Relaxed structures: C14H12F12I2N2

Hydrostatic pressure was applied to C14H12F12I2N2. The atoms and the lattice relaxed at each pressure.

C14H12F12I2N2 (P-1), relaxed in r2SCAN+D3(BJ) (our DFT code):
{"group": "P-1", "cell": {"a": 5.148, "b": 9.672, "c": 10.359, "alpha": 78.87, "beta": 77.88, "gamma": 84.18}, "sites": [["C", "2i", 0.0084, 0.0887, 0.2798], ["C", "2i", 0.0643, 0.9793, 0.9327], ["C", "2i", 0.1411, 0.0474, 0.1445], ["C", "2i", 0.2018, 0.1219, 0.3507], ["C", "2i", 0.2546, 0.6159, 0.2848], ["C", "2i", 0.3859, 0.5158, 0.0595], ["C", "2i", 0.4801, 0.5806, 0.1679], ["F", "2i", 0.0681, 0.704, 0.2321], ["F", "2i", 0.1407, 0.4972, 0.3506], ["F", "2i", 0.2018, 0.6064, 0.0081], ["F", "2i", 0.2736, 0.3943, 0.1206], ["F", "2i", 0.3384, 0.5108, 0.78], ["F", "2i", 0.4048, 0.2984, 0.8938], ["H", "2i", 0.1081, 0.9961, 0.6559], ["H", "2i", 0.1309, 0.8189, 0.7338], ["H", "2i", 0.1897, 0.0625, 0.8721], ["H", "2i", 0.1966, 0.8842, 0.9489], ["H", "2i", 0.2649, 0.1313, 0.0857], ["H", "2i", 0.2736, 0.953, 0.1617], ["I", "2i", 0.4095, 0.7173, 0.4198], ["N", "2i", 0.3615, 0.1489, 0.4035]]}

C14H12F12I2N2 (P-1), relaxed in rVV10 (our DFT code):
{"group": "P-1", "cell": {"a": 5.112, "b": 9.552, "c": 10.393, "alpha": 78.28, "beta": 77.67, "gamma": 84.22}, "sites": [["C", "2i", 0.005, 0.0876, 0.2817], ["C", "2i", 0.0656, 0.9797, 0.9322], ["C", "2i", 0.1415, 0.0469, 0.1457], ["C", "2i", 0.1985, 0.1219, 0.3534], ["C", "2i", 0.2559, 0.6131, 0.2893], ["C", "2i", 0.385, 0.5165, 0.06], ["C", "2i", 0.4814, 0.5786, 0.1702], ["F", "2i", 0.0617, 0.7032, 0.2372], ["F", "2i", 0.1407, 0.4895, 0.3568], ["F", "2i", 0.2008, 0.6131, 0.0076], ["F", "2i", 0.2628, 0.3924, 0.1211], ["F", "2i", 0.333, 0.5173, 0.7784], ["F", "2i", 0.398, 0.2964, 0.8917], ["H", "2i", 0.1124, 0.0001, 0.6537], ["H", "2i", 0.1375, 0.8188, 0.7323], ["H", "2i", 0.1927, 0.0654, 0.8713], ["H", "2i", 0.1999, 0.8828, 0.9484], ["H", "2i", 0.2677, 0.1331, 0.0867], ["H", "2i", 0.2756, 0.9506, 0.1635], ["I", "2i", 0.4146, 0.7173, 0.4242], ["N", "2i", 0.3587, 0.1498, 0.407]]}

C14H12F12I2N2 (P-1), relaxed in HSE06+D3(BJ) (our DFT code):
{"group": "P-1", "cell": {"a": 5.268, "b": 9.797, "c": 10.335, "alpha": 79.89, "beta": 77.05, "gamma": 85.06}, "sites": [["C", "2i", 0.0112, 0.0835, 0.2825], ["C", "2i", 0.0618, 0.9821, 0.9309], ["C", "2i", 0.1392, 0.0469, 0.1442], ["C", "2i", 0.2007, 0.1197, 0.3514], ["C", "2i", 0.2628, 0.6159, 0.2876], ["C", "2i", 0.3877, 0.5202, 0.0582], ["C", "2i", 0.4828, 0.5813, 0.1682], ["F", "2i", 0.0804, 0.7, 0.2387], ["F", "2i", 0.1525, 0.4995, 0.3539], ["F", "2i", 0.227, 0.6154, 0.0044], ["F", "2i", 0.2563, 0.407, 0.1174], ["F", "2i", 0.3453, 0.5092, 0.782], ["F", "2i", 0.3992, 0.3011, 0.8916], ["H", "2i", 0.0969, 0.0028, 0.6535], ["H", "2i", 0.1299, 0.8286, 0.7259], ["H", "2i", 0.1796, 0.0671, 0.8713], ["H", "2i", 0.196, 0.8912, 0.9414], ["H", "2i", 0.2564, 0.1322, 0.0859], ["H", "2i", 0.2731, 0.9565, 0.1566], ["I", "2i", 0.4163, 0.7173, 0.4204], ["N", "2i", 0.3551, 0.1489, 0.4032]]}

C14H12F12I2N2 (P-1), relaxed in LDA (SIESTA):
{"group": "P-1", "cell": {"a": 4.918, "b": 9.197, "c": 10.193, "alpha": 77.06, "beta": 77.97, "gamma": 83.68}, "sites": [["C", "2i", 0.0013, 0.9054, 0.7179], ["C", "2i", 0.0694, 0.9773, 0.9328], ["C", "2i", 0.1426, 0.0472, 0.1483], ["C", "2i", 0.1986, 0.1238, 0.3592], ["C", "2i", 0.2494, 0.6115, 0.2913], ["C", "2i", 0.3815, 0.5127, 0.0618], ["C", "2i", 0.4833, 0.5779, 0.1711], ["F", "2i", 0.0486, 0.7041, 0.2355], ["F", "2i", 0.1358, 0.4817, 0.3598], ["F", "2i", 0.1806, 0.6082, 0.011], ["F", "2i", 0.274, 0.3801, 0.1253], ["F", "2i", 0.3218, 0.5208, 0.7766], ["F", "2i", 0.3997, 0.2917, 0.8938], ["H", "2i", 0.1389, 0.9937, 0.6482], ["H", "2i", 0.1427, 0.8001, 0.7375], ["H", "2i", 0.2077, 0.8715, 0.9549], ["H", "2i", 0.2114, 0.0659, 0.8681], ["H", "2i", 0.2785, 0.9415, 0.1732], ["H", "2i", 0.2853, 0.1353, 0.0851], ["I", "2i", 0.4118, 0.7188, 0.4238], ["N", "2i", 0.3667, 0.1473, 0.4189]]}

C14H12F12I2N2 (P-1), at 2 GPa, relaxed in r2SCAN+D3(BJ) (our DFT code):
{"group": "P-1", "cell": {"a": 4.896, "b": 9.202, "c": 10.199, "alpha": 76.78, "beta": 77.5, "gamma": 82.01}, "sites": [["C", "2i", 0.0045, 0.9095, 0.718], ["C", "2i", 0.0707, 0.9771, 0.9329], ["C", "2i", 0.142, 0.0463, 0.1466], ["C", "2i", 0.1934, 0.1211, 0.3561], ["C", "2i", 0.2458, 0.6123, 0.2911], ["C", "2i", 0.3822, 0.5124, 0.0626], ["C", "2i", 0.4813, 0.5768, 0.1714], ["F", "2i", 0.0447, 0.7073, 0.2365], ["F", "2i", 0.1323, 0.4857, 0.3598], ["F", "2i", 0.1744, 0.607, 0.014], ["F", "2i", 0.2822, 0.3801, 0.1262], ["F", "2i", 0.3215, 0.5228, 0.7766], ["F", "2i", 0.4043, 0.2944, 0.893], ["H", "2i", 0.129, 0.9978, 0.652], ["H", "2i", 0.1508, 0.8092, 0.7358], ["H", "2i", 0.2054, 0.0624, 0.87], ["H", "2i", 0.2087, 0.8739, 0.9538], ["H", "2i", 0.2735, 0.1331, 0.086], ["H", "2i", 0.2815, 0.9443, 0.1676], ["I", "2i", 0.4058, 0.7175, 0.4243], ["N", "2i", 0.3575, 0.1469, 0.4111]]}

C14H12F12I2N2 (P-1), at 2 GPa, relaxed in rVV10 (our DFT code):
{"group": "P-1", "cell": {"a": 4.896, "b": 9.179, "c": 10.253, "alpha": 76.63, "beta": 77.36, "gamma": 82.06}, "sites": [["C", "2i", 0.0029, 0.9102, 0.7172], ["C", "2i", 0.0703, 0.9776, 0.9323], ["C", "2i", 0.1444, 0.0458, 0.1468], ["C", "2i", 0.1953, 0.1211, 0.357], ["C", "2i", 0.2466, 0.6109, 0.2942], ["C", "2i", 0.3816, 0.513, 0.0628], ["C", "2i", 0.4811, 0.5761, 0.1729], ["F", "2i", 0.0396, 0.7072, 0.2402], ["F", "2i", 0.1318, 0.481, 0.3636], ["F", "2i", 0.1729, 0.611, 0.0137], ["F", "2i", 0.2755, 0.3789, 0.1266], ["F", "2i", 0.3178, 0.526, 0.7757], ["F", "2i", 0.4015, 0.2924, 0.8917], ["H", "2i", 0.1277, 0.9999, 0.651], ["H", "2i", 0.1508, 0.8093, 0.7349], ["H", "2i", 0.2048, 0.0646, 0.8691], ["H", "2i", 0.2103, 0.8738, 0.9521], ["H", "2i", 0.277, 0.1337, 0.0859], ["H", "2i", 0.2849, 0.9429, 0.1677], ["I", "2i", 0.4083, 0.7182, 0.428], ["N", "2i", 0.3601, 0.1474, 0.4124]]}

C14H12F12I2N2 (P-1), at 2 GPa, relaxed in HSE06+D3(BJ) (our DFT code):
{"group": "P-1", "cell": {"a": 4.949, "b": 9.246, "c": 10.176, "alpha": 77.32, "beta": 77.32, "gamma": 82.19}, "sites": [["C", "2i", 0.004, 0.9099, 0.7172], ["C", "2i", 0.0695, 0.9779, 0.9323], ["C", "2i", 0.1397, 0.0467, 0.1469], ["C", "2i", 0.1926, 0.1212, 0.3565], ["C", "2i", 0.2481, 0.6127, 0.2924], ["C", "2i", 0.3827, 0.5136, 0.0623], ["C", "2i", 0.481, 0.5774, 0.1716], ["F", "2i", 0.0492, 0.7058, 0.2402], ["F", "2i", 0.1377, 0.4876, 0.3606], ["F", "2i", 0.1828, 0.6087, 0.0135], ["F", "2i", 0.279, 0.3845, 0.1248], ["F", "2i", 0.3261, 0.5208, 0.7773], ["F", "2i", 0.406, 0.2957, 0.8915], ["H", "2i", 0.1259, 0.9977, 0.6511], ["H", "2i", 0.1491, 0.8107, 0.7333], ["H", "2i", 0.2006, 0.0637, 0.8698], ["H", "2i", 0.2082, 0.8765, 0.9512], ["H", "2i", 0.2689, 0.1333, 0.0863], ["H", "2i", 0.2792, 0.9461, 0.1667], ["I", "2i", 0.4077, 0.7171, 0.4242], ["N", "2i", 0.3537, 0.147, 0.4118]]}

C14H12F12I2N2 (P-1), at 2 GPa, relaxed in LDA (SIESTA):
{"group": "P-1", "cell": {"a": 4.762, "b": 8.929, "c": 10.07, "alpha": 75.79, "beta": 77.42, "gamma": 81.71}, "sites": [["C", "2i", 0.009, 0.9056, 0.7161], ["C", "2i", 0.0737, 0.9761, 0.9325], ["C", "2i", 0.1441, 0.0466, 0.1487], ["C", "2i", 0.1941, 0.1227, 0.3619], ["C", "2i", 0.2425, 0.6109, 0.2958], ["C", "2i", 0.3788, 0.511, 0.064], ["C", "2i", 0.4837, 0.5758, 0.1735], ["F", "2i", 0.0337, 0.7097, 0.238], ["F", "2i", 0.1272, 0.4771, 0.366], ["F", "2i", 0.1619, 0.6092, 0.0151], ["F", "2i", 0.2806, 0.3719, 0.1296], ["F", "2i", 0.31, 0.5286, 0.7743], ["F", "2i", 0.4006, 0.2893, 0.8937], ["H", "2i", 0.1477, 0.9973, 0.645], ["H", "2i", 0.1595, 0.7959, 0.7369], ["H", "2i", 0.2191, 0.8654, 0.9564], ["H", "2i", 0.2193, 0.0663, 0.8656], ["H", "2i", 0.2883, 0.1373, 0.084], ["H", "2i", 0.2889, 0.9364, 0.1743], ["I", "2i", 0.4083, 0.7196, 0.4274], ["N", "2i", 0.3662, 0.1465, 0.4215]]}

C14H12F12I2N2 (P-1), at 4 GPa, relaxed in r2SCAN+D3(BJ) (our DFT code):
{"group": "P-1", "cell": {"a": 4.759, "b": 8.996, "c": 10.103, "alpha": 75.63, "beta": 77.77, "gamma": 80.99}, "sites": [["C", "2i", 0.0195, 0.9076, 0.717], ["C", "2i", 0.0763, 0.9752, 0.934], ["C", "2i", 0.1374, 0.0475, 0.1485], ["C", "2i", 0.1799, 0.1214, 0.3602], ["C", "2i", 0.2437, 0.6117, 0.2928], ["C", "2i", 0.3809, 0.5109, 0.0637], ["C", "2i", 0.4834, 0.576, 0.1722], ["F", "2i", 0.0357, 0.7109, 0.2357], ["F", "2i", 0.1289, 0.4816, 0.3629], ["F", "2i", 0.1605, 0.607, 0.0155], ["F", "2i", 0.2886, 0.3733, 0.1295], ["F", "2i", 0.3093, 0.5271, 0.7751], ["F", "2i", 0.4046, 0.291, 0.8941], ["H", "2i", 0.1477, 0.998, 0.6511], ["H", "2i", 0.1701, 0.8035, 0.7379], ["H", "2i", 0.217, 0.8682, 0.9597], ["H", "2i", 0.2171, 0.0609, 0.8705], ["H", "2i", 0.2725, 0.1358, 0.0878], ["H", "2i", 0.2817, 0.942, 0.1726], ["I", "2i", 0.4086, 0.7181, 0.4253], ["N", "2i", 0.3475, 0.1459, 0.4169]]}

C14H12F12I2N2 (P-1), at 4 GPa, relaxed in rVV10 (our DFT code):
{"group": "P-1", "cell": {"a": 4.765, "b": 9.01, "c": 10.155, "alpha": 75.42, "beta": 77.81, "gamma": 81.14}, "sites": [["C", "2i", 0.0213, 0.9053, 0.7172], ["C", "2i", 0.0765, 0.9749, 0.9341], ["C", "2i", 0.1373, 0.0472, 0.1494], ["C", "2i", 0.1779, 0.1224, 0.3614], ["C", "2i", 0.2444, 0.6106, 0.295], ["C", "2i", 0.3808, 0.5112, 0.0639], ["C", "2i", 0.4827, 0.5758, 0.1732], ["F", "2i", 0.0312, 0.7109, 0.2383], ["F", "2i", 0.1283, 0.4776, 0.3657], ["F", "2i", 0.1583, 0.6092, 0.0148], ["F", "2i", 0.2846, 0.3717, 0.1303], ["F", "2i", 0.3059, 0.5287, 0.7742], ["F", "2i", 0.4038, 0.2887, 0.8938], ["H", "2i", 0.1548, 0.9946, 0.6515], ["H", "2i", 0.1683, 0.7995, 0.7404], ["H", "2i", 0.2163, 0.867, 0.9605], ["H", "2i", 0.2198, 0.0608, 0.8705], ["H", "2i", 0.2773, 0.1346, 0.0885], ["H", "2i", 0.2787, 0.9404, 0.1758], ["I", "2i", 0.412, 0.7181, 0.4282], ["N", "2i", 0.3466, 0.1459, 0.4189]]}

C14H12F12I2N2 (P-1), at 4 GPa, relaxed in HSE06+D3(BJ) (our DFT code):
{"group": "P-1", "cell": {"a": 4.803, "b": 9.012, "c": 10.079, "alpha": 76.09, "beta": 77.53, "gamma": 81.03}, "sites": [["C", "2i", 0.0166, 0.9084, 0.7161], ["C", "2i", 0.0747, 0.9764, 0.9331], ["C", "2i", 0.1366, 0.0474, 0.1486], ["C", "2i", 0.1824, 0.1212, 0.3603], ["C", "2i", 0.2446, 0.6116, 0.2942], ["C", "2i", 0.3811, 0.5117, 0.0636], ["C", "2i", 0.4826, 0.5761, 0.1727], ["F", "2i", 0.0385, 0.7094, 0.2397], ["F", "2i", 0.1327, 0.4827, 0.3638], ["F", "2i", 0.167, 0.6081, 0.0157], ["F", "2i", 0.2866, 0.3764, 0.1281], ["F", "2i", 0.3144, 0.5261, 0.7755], ["F", "2i", 0.4065, 0.2925, 0.8923], ["H", "2i", 0.1419, 0.9986, 0.6498], ["H", "2i", 0.1667, 0.8051, 0.735], ["H", "2i", 0.2112, 0.0631, 0.8698], ["H", "2i", 0.2172, 0.8709, 0.9563], ["H", "2i", 0.2689, 0.1361, 0.0875], ["H", "2i", 0.2817, 0.9432, 0.1712], ["I", "2i", 0.4088, 0.7171, 0.4256], ["N", "2i", 0.3469, 0.1461, 0.4169]]}

C14H12F12I2N2 (P-1), at 4 GPa, relaxed in LDA (SIESTA):
{"group": "P-1", "cell": {"a": 4.657, "b": 8.784, "c": 9.987, "alpha": 74.82, "beta": 77.6, "gamma": 80.95}, "sites": [["C", "2i", 0.0243, 0.9034, 0.7155], ["C", "2i", 0.079, 0.9744, 0.9336], ["C", "2i", 0.1386, 0.0475, 0.1505], ["C", "2i", 0.1794, 0.123, 0.3654], ["C", "2i", 0.2403, 0.6108, 0.2969], ["C", "2i", 0.3777, 0.5101, 0.0648], ["C", "2i", 0.4852, 0.5756, 0.174], ["F", "2i", 0.0268, 0.7131, 0.2367], ["F", "2i", 0.1233, 0.4746, 0.3684], ["F", "2i", 0.1514, 0.6094, 0.0156], ["F", "2i", 0.2851, 0.367, 0.1326], ["F", "2i", 0.3006, 0.5312, 0.773], ["F", "2i", 0.4014, 0.2861, 0.895], ["H", "2i", 0.168, 0.9961, 0.6448], ["H", "2i", 0.1765, 0.7902, 0.7399], ["H", "2i", 0.2256, 0.8606, 0.9621], ["H", "2i", 0.2307, 0.0644, 0.8663], ["H", "2i", 0.2857, 0.9343, 0.1797], ["H", "2i", 0.2877, 0.1386, 0.0859], ["I", "2i", 0.411, 0.72, 0.4281], ["N", "2i", 0.356, 0.1453, 0.4258]]}

C14H12F12I2N2 (P-1), at 6 GPa, relaxed in r2SCAN+D3(BJ) (our DFT code):
{"group": "P-1", "cell": {"a": 4.671, "b": 8.85, "c": 10.025, "alpha": 74.99, "beta": 77.69, "gamma": 80.47}, "sites": [["C", "2i", 0.0241, 0.9077, 0.7161], ["C", "2i", 0.0786, 0.9741, 0.9343], ["C", "2i", 0.1382, 0.0468, 0.1492], ["C", "2i", 0.177, 0.1207, 0.3623], ["C", "2i", 0.2407, 0.6111, 0.2946], ["C", "2i", 0.3797, 0.5101, 0.0645], ["C", "2i", 0.4839, 0.5755, 0.1731], ["F", "2i", 0.0285, 0.7128, 0.236], ["F", "2i", 0.1249, 0.4784, 0.3657], ["F", "2i", 0.1522, 0.6074, 0.0164], ["F", "2i", 0.291, 0.3689, 0.1316], ["F", "2i", 0.3028, 0.5298, 0.774], ["F", "2i", 0.4052, 0.2884, 0.8944], ["H", "2i", 0.1547, 0.9997, 0.6499], ["H", "2i", 0.1774, 0.8012, 0.7385], ["H", "2i", 0.2201, 0.8643, 0.9619], ["H", "2i", 0.2242, 0.06, 0.8699], ["H", "2i", 0.277, 0.1359, 0.0882], ["H", "2i", 0.2843, 0.9387, 0.1746], ["I", "2i", 0.4076, 0.7189, 0.4268], ["N", "2i", 0.3474, 0.1454, 0.4192]]}

C14H12F12I2N2 (P-1), at 6 GPa, relaxed in rVV10 (our DFT code):
{"group": "P-1", "cell": {"a": 4.688, "b": 8.867, "c": 10.082, "alpha": 74.96, "beta": 77.57, "gamma": 80.34}, "sites": [["C", "2i", 0.0218, 0.9075, 0.7158], ["C", "2i", 0.0779, 0.9743, 0.9338], ["C", "2i", 0.1404, 0.0466, 0.1492], ["C", "2i", 0.1792, 0.121, 0.3627], ["C", "2i", 0.2406, 0.6106, 0.297], ["C", "2i", 0.3796, 0.5104, 0.0648], ["C", "2i", 0.4824, 0.5753, 0.1743], ["F", "2i", 0.023, 0.7135, 0.239], ["F", "2i", 0.1238, 0.4753, 0.3684], ["F", "2i", 0.1495, 0.6096, 0.0164], ["F", "2i", 0.2884, 0.3675, 0.1323], ["F", "2i", 0.3002, 0.5317, 0.7731], ["F", "2i", 0.4056, 0.2865, 0.8937], ["H", "2i", 0.1529, 0, 0.6496], ["H", "2i", 0.176, 0.8004, 0.7383], ["H", "2i", 0.221, 0.864, 0.9605], ["H", "2i", 0.2232, 0.0609, 0.8691], ["H", "2i", 0.2796, 0.1361, 0.0878], ["H", "2i", 0.2876, 0.938, 0.1745], ["I", "2i", 0.4087, 0.7196, 0.4298], ["N", "2i", 0.35, 0.1456, 0.4199]]}

C14H12F12I2N2 (P-1), at 6 GPa, relaxed in HSE06+D3(BJ) (our DFT code):
{"group": "P-1", "cell": {"a": 4.707, "b": 8.856, "c": 10.0, "alpha": 75.45, "beta": 77.43, "gamma": 80.27}, "sites": [["C", "2i", 0.0211, 0.9081, 0.7153], ["C", "2i", 0.0772, 0.9751, 0.9334], ["C", "2i", 0.1377, 0.0471, 0.1492], ["C", "2i", 0.1798, 0.1207, 0.3623], ["C", "2i", 0.2405, 0.6117, 0.2959], ["C", "2i", 0.3798, 0.5107, 0.0646], ["C", "2i", 0.4828, 0.5757, 0.1737], ["F", "2i", 0.0299, 0.7125, 0.2397], ["F", "2i", 0.1272, 0.4803, 0.3664], ["F", "2i", 0.1567, 0.608, 0.0172], ["F", "2i", 0.2909, 0.3714, 0.1305], ["F", "2i", 0.3076, 0.529, 0.7742], ["F", "2i", 0.4076, 0.2899, 0.8927], ["H", "2i", 0.1486, 0.9999, 0.6485], ["H", "2i", 0.1748, 0.8021, 0.7355], ["H", "2i", 0.2184, 0.0619, 0.8691], ["H", "2i", 0.2213, 0.8664, 0.9585], ["H", "2i", 0.2729, 0.1366, 0.0877], ["H", "2i", 0.286, 0.9401, 0.1729], ["I", "2i", 0.407, 0.7183, 0.427], ["N", "2i", 0.3468, 0.1457, 0.4194]]}

C14H12F12I2N2 (P-1), at 6 GPa, relaxed in LDA (SIESTA):
{"group": "P-1", "cell": {"a": 4.588, "b": 8.66, "c": 9.925, "alpha": 74.36, "beta": 77.36, "gamma": 80.34}, "sites": [["C", "2i", 0.026, 0.9061, 0.7143], ["C", "2i", 0.0802, 0.9737, 0.9335], ["C", "2i", 0.1413, 0.0461, 0.1506], ["C", "2i", 0.1788, 0.121, 0.3668], ["C", "2i", 0.2368, 0.6106, 0.2987], ["C", "2i", 0.3765, 0.5094, 0.0656], ["C", "2i", 0.4851, 0.5751, 0.1749], ["F", "2i", 0.0198, 0.715, 0.2373], ["F", "2i", 0.1194, 0.4721, 0.371], ["F", "2i", 0.144, 0.6098, 0.0168], ["F", "2i", 0.2877, 0.3632, 0.1345], ["F", "2i", 0.2958, 0.5341, 0.772], ["F", "2i", 0.4023, 0.2842, 0.895], ["H", "2i", 0.1682, 0.0019, 0.6433], ["H", "2i", 0.1844, 0.7919, 0.7385], ["H", "2i", 0.2278, 0.8571, 0.9628], ["H", "2i", 0.2358, 0.0635, 0.8652], ["H", "2i", 0.2917, 0.9307, 0.1792], ["H", "2i", 0.2921, 0.1385, 0.086], ["I", "2i", 0.4084, 0.7211, 0.4297], ["N", "2i", 0.3584, 0.145, 0.4259]]}
